Computed properties of As4PI (P4mm)

As4PI was built from Sb4PI (P4mm; itself made from Ta2Se by substitution) by replacing Sb by As.

The geometry is from rev-vdW-DF2 (Quantum ESPRESSO, 50 Ry cutoff) under symmetry constraints. Values from optB88-vdW (VASP) follow a separate relaxation.

Computing times, on virtual CPUs of a shared server
Method | k-points | One run
rev-vdW-DF2 (Quantum ESPRESSO) | 11×11×4 | 1.8 min on 6 CPUs
optB88-vdW (VASP) | 11×11×4 | not given
One run is the wall time to compute the 6-atom cell from scratch, at fixed geometry with those k-points, plus any analysis of its bands, orbitals and charges, which differs between methods.

A machine-learned potential finds that this structure, once disturbed, distorts and gains at least 195 meV per atom. The density of states is a broadened average over interpolated bands, and can be 20% or more from the value at the Fermi level itself. In a related crystal, the density of states at E_F still moved on a denser k-mesh. The formation energy's elemental references include the I2 molecule and orthorhombic P.

The crystal is tetragonal (P4mm). Its primitive cell in extended XYZ format, in Å:
6
Lattice="3.5459 0 0 0 3.5459 0 0 0 11.5631" pbc="T T T"
P 1.773 1.773 3.446
As 1.773 1.773 9.307
As 0 0 3.903
As 0 0 10.338
As 1.773 1.773 1.152
I 0 0 6.544

In rev-vdW-DF2 it is unstable against its elements.

Property | Method and value
Formation energy (eV/atom) | rev-vdW-DF2 gives 0.263
Volume per atom (Å³) | rev-vdW-DF2 gives 24.23, optB88-vdW gives 24.92
Density of states at E_F (states/eV per atom) | rev-vdW-DF2 gives 0.46, optB88-vdW gives 0.48

It has no band gap in rev-vdW-DF2, and the states at the Fermi level are mainly As p and I p.